Relaxed structures: La2AlSi

Films of La2AlSi with (010) faces were cut to different thicknesses. Each has the bulk's composition, and bare surfaces. Indices refer to the conventional cell of the ordered crystal (Amm2). The in-plane lattice was held at the bulk's, and all atoms relaxed.

La2AlSi (Amm2), relaxed in PBEsol+SOC (our DFT code):
{"group": "Amm2", "cell": {"a": 4.082, "b": 4.495, "c": 11.477}, "sites": [["Al", "2a", 0, 0, 0.2941], ["La", "2a", 0, 0, 0.001], ["La", "2b", 0.5, 0, 0.7124], ["Si", "2b", 0.5, 0, 0.4268]]}

The (010) surface of La2AlSi (Amm2), 4.5 Å film, relaxed in r2SCAN (our DFT code):
8
Lattice="11.6044 0 0 0 4.1376 0 0 0 15.2475" pbc="T T F"
La 5.865 0 6.211
La 2.301 2.069 6.468
Al 9.337 0 6.887
Si 10.746 2.069 7.22
Si 4.944 2.069 8.028
Al 3.535 0 8.361
La 8.103 2.069 8.779
La 0.062 0 9.037

The (010) surface of La2AlSi (Amm2), 4.5 Å film, relaxed in PBEsol (VASP):
8
Lattice="11.4826 0 0 0 4.0838 0 0 0 15.2475" pbc="T T F"
La 5.814 0 6.295
La 2.272 2.042 6.568
Al 9.226 0 6.776
Si 10.64 2.042 7.13
Si 4.899 2.042 8.118
Al 3.484 0 8.471
La 8.014 2.042 8.679
La 0.073 0 8.953

The (010) surface of La2AlSi (Amm2), 4.5 Å film, relaxed in PBEsol+SOC (our DFT code):
8
Lattice="11.4778 0 0 0 4.082 0 0 0 15.2475" pbc="T T F"
La 5.81 0 6.295
La 2.272 2.041 6.569
Al 9.222 0 6.775
Si 10.636 2.041 7.128
Si 4.897 2.041 8.119
Al 3.483 0 8.473
La 8.011 2.041 8.679
La 0.071 0 8.953

The (010) surface of La2AlSi (Amm2), 4.5 Å film, relaxed in r2SCAN+SOC (our DFT code):
8
Lattice="11.6022 0 0 0 4.1387 0 0 0 15.2475" pbc="T T F"
La 5.864 0 6.211
La 2.298 2.069 6.471
Al 9.336 0 6.885
Si 10.745 2.069 7.217
Si 4.944 2.069 8.031
Al 3.535 0 8.363
La 8.1 2.069 8.777
La 0.063 0 9.037

The (010) surface of La2AlSi (Amm2), 6.7 Å film, relaxed in r2SCAN (our DFT code):
12
Lattice="11.6044 0 0 0 4.1376 0 0 0 17.4951" pbc="T T F"
Al 9.344 0 6.543
La 2.436 2.069 6.478
La 5.737 0 6.611
Si 10.748 2.069 6.705
La 0.127 0 8.748
Al 3.349 0 8.748
Si 4.88 2.069 8.748
La 8.255 2.069 8.748
Si 10.748 2.069 10.79
La 5.737 0 10.884
Al 9.344 0 10.952
La 2.436 2.069 11.017

The (010) surface of La2AlSi (Amm2), 6.7 Å film, relaxed in PBEsol (VASP):
12
Lattice="11.4826 0 0 0 4.0838 0 0 0 17.4951" pbc="T T F"
La 2.425 2.042 6.517
La 5.686 0 6.645
Al 9.216 0 6.594
Si 10.646 2.042 6.773
La 0.151 0 8.748
Al 3.316 0 8.748
Si 4.833 2.042 8.748
La 8.127 2.042 8.748
Si 10.646 2.042 10.722
La 5.686 0 10.85
Al 9.216 0 10.901
La 2.425 2.042 10.978

The (010) surface of La2AlSi (Amm2), 6.7 Å film, relaxed in PBEsol+SOC (our DFT code):
12
Lattice="11.4778 0 0 0 4.082 0 0 0 17.4951" pbc="T T F"
La 2.423 2.041 6.518
La 5.685 0 6.644
Al 9.212 0 6.593
Si 10.642 2.041 6.772
La 0.15 0 8.748
Al 3.315 0 8.748
Si 4.832 2.041 8.748
La 8.124 2.041 8.748
Si 10.642 2.041 10.723
La 5.685 0 10.851
Al 9.212 0 10.903
La 2.423 2.041 10.977

The (010) surface of La2AlSi (Amm2), 6.7 Å film, relaxed in r2SCAN+SOC (our DFT code):
12
Lattice="11.6022 0 0 0 4.1387 0 0 0 17.4951" pbc="T T F"
Al 9.342 0 6.543
La 2.435 2.069 6.481
La 5.738 0 6.611
Si 10.746 2.069 6.703
La 0.124 0 8.748
Al 3.349 0 8.748
Si 4.879 2.069 8.748
La 8.254 2.069 8.748
Si 10.746 2.069 10.792
La 5.738 0 10.884
Al 9.342 0 10.952
La 2.435 2.069 11.014

The (010) surface of La2AlSi (Amm2), 9.0 Å film, relaxed in r2SCAN (our DFT code):
16
Lattice="11.6044 0 0 0 4.1376 0 0 0 19.7426" pbc="T T F"
La 5.747 0 6.448
La 2.362 2.069 6.398
Al 9.422 0 6.573
Si 10.819 2.069 6.854
Si 4.881 2.069 8.509
Al 3.326 0 8.593
La 8.285 2.069 8.704
La 0.051 0 8.959
La 5.853 0 10.784
La 2.483 2.069 11.039
Al 9.128 0 11.15
Si 10.683 2.069 11.234
Si 5.017 2.069 12.888
Al 3.62 0 13.17
La 11.55 0 13.294
La 8.164 2.069 13.345

The (010) surface of La2AlSi (Amm2), 9.0 Å film, relaxed in PBEsol (VASP):
16
Lattice="11.4826 0 0 0 4.0838 0 0 0 19.7426" pbc="T T F"
La 5.689 0 6.528
La 2.372 2.042 6.494
Al 9.282 0 6.597
Si 10.704 2.042 6.887
Si 4.846 2.042 8.58
Al 3.3 0 8.67
La 8.162 2.042 8.701
La 0.067 0 8.935
La 5.808 0 10.807
La 2.421 2.042 11.042
Al 9.042 0 11.073
Si 10.587 2.042 11.163
Si 4.962 2.042 12.856
Al 3.541 0 13.145
La 11.43 0 13.214
La 8.114 2.042 13.249

The (010) surface of La2AlSi (Amm2), 9.0 Å film, relaxed in PBEsol+SOC (our DFT code):
16
Lattice="11.4778 0 0 0 4.082 0 0 0 19.7426" pbc="T T F"
La 5.688 0 6.528
La 2.371 2.041 6.495
Al 9.276 0 6.598
Si 10.698 2.041 6.887
Si 4.845 2.041 8.58
Al 3.3 0 8.669
La 8.158 2.041 8.703
La 0.066 0 8.934
La 5.805 0 10.808
La 2.419 2.041 11.04
Al 9.039 0 11.074
Si 10.584 2.041 11.163
Si 4.959 2.041 12.856
Al 3.537 0 13.145
La 11.427 0 13.214
La 8.11 2.041 13.248

The (010) surface of La2AlSi (Amm2), 9.0 Å film, relaxed in r2SCAN+SOC (our DFT code):
16
Lattice="11.6022 0 0 0 4.1387 0 0 0 19.7426" pbc="T T F"
La 5.748 0 6.448
La 2.361 2.069 6.401
Al 9.418 0 6.574
Si 10.816 2.069 6.852
Si 4.882 2.069 8.509
Al 3.327 0 8.594
La 8.283 2.069 8.706
La 0.049 0 8.957
La 5.851 0 10.786
La 2.482 2.069 11.037
Al 9.128 0 11.149
Si 10.683 2.069 11.233
Si 5.014 2.069 12.891
Al 3.617 0 13.169
La 11.549 0 13.294
La 8.162 2.069 13.342

The (010) surface of La2AlSi (Amm2), 11.2 Å film, relaxed in r2SCAN (our DFT code):
20
Lattice="11.6044 0 0 0 4.1376 0 0 0 21.9902" pbc="T T F"
La 2.441 2.069 6.434
La 5.762 0 6.489
Al 9.405 0 6.495
Si 10.806 2.069 6.729
Al 3.379 0 8.638
Si 4.925 2.069 8.627
La 8.244 2.069 8.634
La 0.06 0 8.811
La 5.745 0 10.995
Al 9.124 0 10.995
La 2.468 2.069 10.995
Si 10.653 2.069 10.995
La 0.06 0 13.179
Al 3.379 0 13.352
Si 4.925 2.069 13.363
La 8.244 2.069 13.356
Si 10.806 2.069 15.262
La 5.762 0 15.501
Al 9.405 0 15.495
La 2.441 2.069 15.557

The (010) surface of La2AlSi (Amm2), 11.2 Å film, relaxed in PBEsol (VASP):
20
Lattice="11.4826 0 0 0 4.0838 0 0 0 21.9902" pbc="T T F"
La 2.436 2.042 6.545
La 5.71 0 6.59
Al 9.263 0 6.597
Si 10.694 2.042 6.821
Al 3.346 0 8.71
Si 4.879 2.042 8.692
La 8.132 2.042 8.694
La 0.088 0 8.842
La 5.699 0 10.995
Al 9.043 0 10.995
La 2.393 2.042 10.995
Si 10.565 2.042 10.995
La 0.088 0 13.149
Al 3.346 0 13.281
Si 4.879 2.042 13.298
La 8.132 2.042 13.296
Si 10.694 2.042 15.17
La 5.71 0 15.4
Al 9.263 0 15.394
La 2.436 2.042 15.445

The (010) surface of La2AlSi (Amm2), 11.2 Å film, relaxed in PBEsol+SOC (our DFT code):
20
Lattice="11.4778 0 0 0 4.082 0 0 0 21.9902" pbc="T T F"
La 2.434 2.041 6.548
La 5.708 0 6.591
Al 9.258 0 6.596
Si 10.689 2.041 6.821
Al 3.346 0 8.711
Si 4.878 2.041 8.693
La 8.128 2.041 8.695
La 0.087 0 8.841
La 5.699 0 10.995
Al 9.04 0 10.995
La 2.391 2.041 10.995
Si 10.561 2.041 10.995
La 0.087 0 13.149
Al 3.346 0 13.279
Si 4.878 2.041 13.297
La 8.128 2.041 13.295
Si 10.689 2.041 15.17
La 5.708 0 15.399
Al 9.258 0 15.394
La 2.434 2.041 15.443

The (010) surface of La2AlSi (Amm2), 11.2 Å film, relaxed in r2SCAN+SOC (our DFT code):
20
Lattice="11.6022 0 0 0 4.1387 0 0 0 21.9902" pbc="T T F"
La 2.439 2.069 6.434
La 5.761 0 6.489
Al 9.402 0 6.494
Si 10.804 2.069 6.728
Al 3.378 0 8.637
Si 4.924 2.069 8.627
La 8.244 2.069 8.635
La 0.059 0 8.812
La 5.743 0 10.995
Al 9.123 0 10.995
La 2.472 2.069 10.995
Si 10.65 2.069 10.995
La 0.059 0 13.178
Al 3.378 0 13.353
Si 4.924 2.069 13.363
La 8.244 2.069 13.355
Si 10.804 2.069 15.262
La 5.761 0 15.501
Al 9.402 0 15.496
La 2.439 2.069 15.556
